Crystal record: BaSrHfS4 (Cmcm)

This crystal was built from BaSrHfS4 (I4mm) by rearranging the Sr and Ba atoms into a pattern of space group Cmcm.

Method
Structure relaxed by HSE06 in our DFT code. Also run on that structure: GLLB-SC (GPAW). Relaxed separately: r2SCAN (our DFT code) and the machine-learned potential SevenNet-0.

Computing times, on virtual CPUs of a shared Intel Xeon server
Method | k-points | One run
HSE06 (our DFT code) | 4×4×4 | 3 min on 4 CPUs
HSE06 (VASP) | 3×3×3 | not given
r2SCAN (our DFT code) | 4×4×4 | 2.2 min on 1 CPU
GLLB-SC (GPAW) | 4×4×4 | not given
HISS (our DFT code) | 2×2×2 | 2.5 min on 1 CPU
SevenNet-0 | n/a | under 1 s on 1 CPU
One run is the wall time to compute the 14-atom cell from scratch, at fixed geometry with those k-points, plus any analysis of its bands, orbitals and charges, which differs between methods. Semilocal runs correct the energies, forces and stresses of HSE06 (VASP) for a coarse k-mesh, and a single run's time leaves them out.

A machine-learned potential finds that this structure, once disturbed, distorts and gains at least 17 meV per atom. The formation energy's elemental references include the S8 molecule.

Structure
The crystal is orthorhombic (Cmcm). Its primitive cell in extended XYZ format, in Å:
14
Lattice="4.925 4.925 0 4.9252 -4.9252 0 -2.4625 -2.4625 -7.7052" pbc="T T T"
S 2.462 2.462 -0.407
S 2.463 -2.463 -0.311
S 4.925 0 -2.927
S 0 0 -3.024
S 2.463 0 -5.52
S 2.463 -4.925 -5.52
S 0 -2.463 -5.52
S 4.925 -2.463 -5.52
Sr 2.462 2.462 -3.352
Sr 2.463 -2.463 -7.688
Ba 2.463 -2.463 -3.316
Ba 0 0 -0.019
Hf 4.925 0 -5.483
Hf 0 0 -5.557

Hf has 6 S at 2.46 to 2.56 Å.

Properties
Property | HSE06 | r2SCAN | SevenNet-0 | GLLB-SC
Band gap (eV) | 1.52 | 1.05 | n/a | 1.90
Formation energy (eV/atom) | −2.066 | −2.190 | −1.894 | n/a
Volume per atom (Å³) | 26.70 | 26.75 | 27.07 | n/a

In HSE06 the gap is direct in this ordered cell; the valence edge is mainly S p; the conduction edge is mainly Hf d. PBEsol in our DFT code disagrees on the band gap, giving 0.55 eV.

Stability
At 0 K, PBEsol in our DFT code finds it unstable, with imaginary vibration at the zone centre (down to 83i cm⁻¹).